Trigonal CdMg4SeTe4 from first principles

CdMg4SeTe4 was derived from CdZn4SeTe4 (R-3m; itself made from ZnTe by substitution) by replacing Zn by Mg.

We optimised the atoms and lattice with plane-wave r2SCAN in our DFT code, keeping the symmetry. For comparison we relaxed it with PBEsol (VASP) and the machine-learned potential MACE-MPA-0.

Computing times, on virtual CPUs of a shared Intel Xeon (Granite Rapids) server
Method | k-points | One run
r2SCAN (our DFT code) | 8×8×8 | 3 min on 2 CPUs
r2SCAN (VASP) | 8×8×8 | not given
PBEsol (VASP) | 8×8×8 | not given
r2SCAN+D3(BJ) (our DFT code) | 8×8×8 | 1.9 min on 2 CPUs
MACE-MPA-0 | n/a | under 1 s on 1 CPU
One run is the wall time to compute the 10-atom cell from scratch, at fixed geometry with those k-points, plus any analysis of its bands, orbitals and charges, which differs between methods.

Spin-orbit coupling is left out of the properties listed below, though the crystal holds Te. The density of states is a broadened average over interpolated bands, and can be 20% or more from the value at the Fermi level itself.

Trigonal, R-3m (No. 166, hexagonal axes), with a = 4.164 Å, c = 51.040 Å
Mg 6c (0, 0, 0.3035), 6c (0, 0, 0.0975)
Se 3a (0, 0, 0)
Cd 3b (0, 0, 1/2)
Te 6c (0, 0, 0.3970), 6c (0, 0, 0.2021)

At 0 K, MACE-MPA-0 finds no imaginary vibration in a supercell of 40 atoms.

Band gap (eV): r2SCAN gives 0.37, PBEsol gives 0.00
Formation energy (eV/atom): r2SCAN gives −0.934, PBEsol gives −0.770, MACE-MPA-0 gives −0.776
Volume per atom (Å³): r2SCAN gives 25.55, PBEsol gives 24.95, MACE-MPA-0 gives 25.97
Bulk modulus (GPa): MACE-MPA-0 gives 44
Density of states at E_F (states/eV per atom): PBEsol gives 0.10

In r2SCAN the gap is indirect; the valence edge is mainly Te p; the conduction edge is mainly Mg s and Cd s.